Relaxed structures: La3Cu2

In La3Cu2, a fraction x of the Cu atoms was replaced by Ni. Every composition used one cell of 10 atoms with 4 of these sites, and the atoms and the lattice relaxed.

La3Cu2 (Fmmm), relaxed in r2SCAN:
{"group": "Fmmm", "cell": {"a": 5.189, "b": 5.19, "c": 20.099}, "sites": [["Cu", "8i", 0, 0, 0.41], ["La", "4a", 0, 0, 0], ["La", "8i", 0, 0, 0.1759]]}

La3Cu2 (Fmmm), relaxed in PBEsol:
{"group": "Fmmm", "cell": {"a": 5.111, "b": 5.115, "c": 19.219}, "sites": [["Cu", "8i", 0, 0, 0.4069], ["La", "4a", 0, 0, 0], ["La", "8i", 0, 0, 0.1811]]}

La3Cu2 (Fmmm), relaxed in HSE12s:
{"group": "Fmmm", "cell": {"a": 5.269, "b": 5.276, "c": 20.404}, "sites": [["Cu", "8i", 0, 0, 0.4103], ["La", "4a", 0, 0, 0], ["La", "8i", 0, 0, 0.1777]]}

La3Cu2 (Fmmm), relaxed in HSE06:
{"group": "Fmmm", "cell": {"a": 5.238, "b": 5.241, "c": 20.338}, "sites": [["Cu", "8i", 0, 0, 0.4102], ["La", "4a", 0, 0, 0], ["La", "8i", 0, 0, 0.1765]]}

La6Cu3Ni (Amm2), relaxed in PBEsol:
{"group": "Amm2", "cell": {"a": 5.067, "b": 5.07, "c": 19.329}, "sites": [["Cu", "2a", 0, 0, 0.5942], ["Cu", "2b", 0.5, 0, 0.0915], ["Cu", "2b", 0.5, 0, 0.9086], ["La", "2a", 0, 0, 0.1818], ["La", "2a", 0, 0, 0.8217], ["La", "2a", 0, 0, 0.9965], ["La", "2b", 0.5, 0, 0.3226], ["La", "2b", 0.5, 0, 0.4972], ["La", "2b", 0.5, 0, 0.6799], ["Ni", "2a", 0, 0, 0.4062]]}

La3CuNi (Cmcm), unstable to distortion according to a learned potential, relaxed in PBEsol:
{"group": "Cmcm", "cell": {"a": 5.019, "b": 19.507, "c": 5.03}, "sites": [["Cu", "4c", 0, 0.1584, 0.25], ["La", "4c", 0, 0.0737, 0.75], ["La", "4c", 0, 0.2494, 0.75], ["La", "4c", 0, 0.4264, 0.75], ["Ni", "4c", 0, 0.3414, 0.25]]}

La3CuNi (Cmcm), unstable to distortion according to a learned potential, relaxed in HSE12s:
{"group": "Cmcm", "cell": {"a": 5.136, "b": 20.468, "c": 5.151}, "sites": [["Cu", "4c", 0, 0.3393, 0.25], ["La", "4c", 0, 0.0778, 0.75], ["La", "4c", 0, 0.2514, 0.75], ["La", "4c", 0, 0.4242, 0.75], ["Ni", "4c", 0, 0.1622, 0.25]]}

La3CuNi (Cmcm), unstable to distortion according to a learned potential, relaxed in HSE06:
{"group": "Cmcm", "cell": {"a": 5.131, "b": 20.448, "c": 5.133}, "sites": [["Cu", "4c", 0, 0.3394, 0.25], ["La", "4c", 0, 0.079, 0.75], ["La", "4c", 0, 0.251, 0.75], ["La", "4c", 0, 0.4221, 0.75], ["Ni", "4c", 0, 0.1596, 0.25]]}

La6CuNi3 (Amm2), unstable to distortion according to a learned potential, relaxed in PBEsol:
{"group": "Amm2", "cell": {"a": 4.983, "b": 4.978, "c": 19.643}, "sites": [["Cu", "2a", 0, 0, 0.4108], ["La", "2a", 0, 0, 0.0029], ["La", "2a", 0, 0, 0.1728], ["La", "2a", 0, 0, 0.8252], ["La", "2b", 0.5, 0, 0.3239], ["La", "2b", 0.5, 0, 0.5029], ["La", "2b", 0.5, 0, 0.6732], ["Ni", "2a", 0, 0, 0.5881], ["Ni", "2b", 0.5, 0, 0.0936], ["Ni", "2b", 0.5, 0, 0.9066]]}

La3Ni2 (Fmmm), relaxed in r2SCAN:
{"group": "Fmmm", "cell": {"a": 5.005, "b": 5.046, "c": 20.595}, "sites": [["La", "4a", 0, 0, 0], ["La", "8i", 0, 0, 0.1661], ["Ni", "8i", 0, 0, 0.4102]]}

La3Ni2 (Fmmm), relaxed in PBEsol:
{"group": "Fmmm", "cell": {"a": 4.945, "b": 4.961, "c": 19.706}, "sites": [["La", "4a", 0, 0, 0], ["La", "8i", 0, 0, 0.1712], ["Ni", "8i", 0, 0, 0.4088]]}

La3Ni2 (Fmmm), relaxed in HSE06:
{"group": "Fmmm", "cell": {"a": 4.861, "b": 5.254, "c": 20.496}, "sites": [["La", "4a", 0, 0, 0], ["La", "8i", 0, 0, 0.167], ["Ni", "8i", 0, 0, 0.4099]]}
